Relaxed structures: InAl3Sb4

In InAl3Sb4, every Al atom was replaced by B or Ga. Each began in the structure of InAl3Sb4, and the atoms and the lattice relaxed within its symmetry.

InGa3Sb4 (Pmm2), held on the lattice of InAl3Sb4, relaxed in PBE (VASP):
{"group": "Pmm2", "cell": {"a": 4.482, "b": 8.955, "c": 6.309}, "sites": [["Ga", "1b", 0, 0.5, 0.0014], ["Ga", "2h", 0.5, 0.2574, 0.5], ["In", "1a", 0, 0, 0.9993], ["Sb", "1c", 0.5, 0, 0.7247], ["Sb", "1d", 0.5, 0.5, 0.758], ["Sb", "2g", 0, 0.261, 0.2583]]}
